Mo6Mn6C (Fd-3m)

The starting structure is that of Mo6Co6C (Fd-3m), with Co replaced by Mn.

VASP relaxed the atoms and the lattice in PBE, with PBE PAW potentials (C, Mn_pv, Mo_pv), a 520 eV cutoff, Gaussian smearing of 0.1 eV and 4×4×4 k-points along the computed cell's own vectors. The spins are collinear and spin–orbit coupling is left out, so no moment has an orbital part. An atom's moment is the part within a sphere round it, so the atoms' moments needn't add up to the cell's. In a test, such moments on V to Ni lay typically 0.2 to 0.4 μB from measured ordered moments. In a test, a search of spin orders like the one below ended with antiparallel spins for three in four known antiferromagnets, and with parallel ones for seven in eight ferromagnets.

Computing times, on virtual CPUs of a shared Intel Xeon server
Method | k-points | Work | Runs | Total CPU time
PBE (VASP) | 4×4×4 | 1 cell of 26 atoms, relaxed | 4 | 9.9 h
A total includes any relaxation, mostly from another method's geometry, and further runs for band edges, spin states, other properties or references, whose cells and meshes can differ.

The PBE formation energy is against the pure elements, each relaxed by the same method, and has no fitted corrections. In a test on known compounds, such values lay typically 0.05 eV per atom from measured enthalpies, and over 0.18 in one case of ten. It doesn't show whether the crystal is stable against other compounds.

Net spin moment of the 26-atom cell: PBE gives 4.30 μB
Formation energy: PBE gives −0.052 eV/atom
Volume: PBE gives 12.69 Å³ per atom

In PBE the state given has parallel spins, and no gap or one of under 0.1 eV. Its spins started with sizes of 4 μB on Mn. The crystal was first relaxed from a start with parallel spins, and two other patterns of signs were then tried at that geometry. The first state is the one given. The nearest other had antiparallel spins that cancel, and lay within 1 meV per atom of Mn of it, above or below. So small a difference leaves the true order open. The relaxation kept the symmetry of the atoms and their starting spins. Any distortions of under 0.02 Å were then averaged out.

The crystal is cubic (Fd-3m). Its 26-atom cell in extended XYZ format, in Å:
26
Lattice="0 5.4843 5.4843 5.4843 0 5.4843 5.4843 5.4843 0" pbc="T T T"
C 8.226 8.226 8.226
C 5.484 5.484 5.484
Mn 6.356 6.356 10.096
Mn 6.356 10.096 6.356
Mn 10.096 6.356 6.356
Mn 10.096 10.096 10.096
Mn 1.87 1.87 3.614
Mn 1.87 3.614 1.87
Mn 3.614 1.87 1.87
Mn 3.614 3.614 3.614
Mn 4.113 4.113 1.371
Mn 4.113 1.371 4.113
Mn 1.371 4.113 4.113
Mn 1.371 1.371 1.371
Mo 8.226 8.226 6.087
Mo 8.226 10.366 8.226
Mo 10.366 8.226 8.226
Mo 8.226 8.226 10.366
Mo 8.226 6.087 8.226
Mo 6.087 8.226 8.226
Mo 5.484 5.484 7.624
Mo 5.484 3.344 5.484
Mo 3.344 5.484 5.484
Mo 5.484 5.484 3.344
Mo 5.484 7.624 5.484
Mo 7.624 5.484 5.484

Spin moments in μB, in the same order of atoms:
PBE: 0.01 0.01 0.69 0.69 0.69 0.69 0.69 0.69 0.69 0.69 −0.08 −0.08 −0.08 −0.08 −0.08 −0.08 −0.08 −0.08 −0.08 −0.08 −0.08 −0.08 −0.08 −0.08 −0.08 −0.08